Relaxed structures: TaC

In TaC, every Ta atom was replaced by Ti, Zr or Nb. Each began in the structure of TaC, and the atoms and the lattice relaxed within its symmetry.

ZrC (Fm-3m), held on the lattice of TaC, relaxed in r2SCAN+rVV10 (VASP):
{"group": "Fm-3m", "cell": {"a": 4.463}, "sites": [["C", "4b", 0, 0, 0.5], ["Zr", "4a", 0, 0, 0]]}
